Crystal record: AsTeF (P63mc)

This crystal was derived from BiSF (P63mc) by replacing S by Te, then replacing Bi by As.

Method
We optimised the atoms and lattice with plane-wave r2SCAN in our DFT code, keeping the symmetry. We then ran the hybrid HSE06 (our DFT code) on the result. For comparison we relaxed it with PBEsol (VASP).

Computing times, on virtual CPUs of a shared AMD EPYC server
Method | k-points | One run
r2SCAN (our DFT code) | 9×9×3 | 32 s on 1 CPU
PBEsol (VASP) | 9×9×3 | not given
DD-PBE0 (VASP) | 5×5×2 | not given
HSE06 (our DFT code) | 5×5×2 | 43 s on 1 CPU
One run is the wall time to compute the 6-atom cell from scratch, at fixed geometry with those k-points, plus any analysis of its bands, orbitals and charges, which differs between methods. One run of DD-PBE0 (VASP) leaves out the run for its permittivity.

A machine-learned potential finds that this structure, once disturbed, distorts and gains at least 29 meV per atom. Spin-orbit coupling is left out of the properties listed below, though the crystal holds Te.

Structure
data_AsTeF
_symmetry_space_group_name_H-M 'P63mc'
_symmetry_Int_Tables_number 186
_cell_length_a 3.805
_cell_length_b 3.805
_cell_length_c 10.677
_cell_angle_alpha 90
_cell_angle_beta 90
_cell_angle_gamma 120
loop_
_atom_site_label
_atom_site_fract_x
_atom_site_fract_y
_atom_site_fract_z
F1 0 0 0.0916
Te1 0.3333 0.6667 0.3437
As1 0.6667 0.3333 0.494

Te has 3 As at 2.72 Å.

Properties
Property | r2SCAN | HSE06 | PBEsol
Band gap (eV) | 1.44 | 1.81 | 1.10
Formation energy (eV/atom) | −0.817 | n/a | −0.818
Volume per atom (Å³) | 22.31 | n/a | 21.40
Mean static permittivity | n/a | n/a | 135.6
Harmonic-mean electron mass (m_e) | n/a | n/a | 0.249
Harmonic-mean hole mass (m_e) | 0.71 | n/a | 0.65

In r2SCAN the gap is indirect; the valence edge is mainly Te p and As p; the conduction edge is mainly As p and Te p. In our DFT code, PBEsol gives a mean static permittivity of 168.5 (while in VASP it gives 135.6).

Stability
At 0 K, r2SCAN finds it unstable, with imaginary vibration at the zone centre (down to 53i cm⁻¹).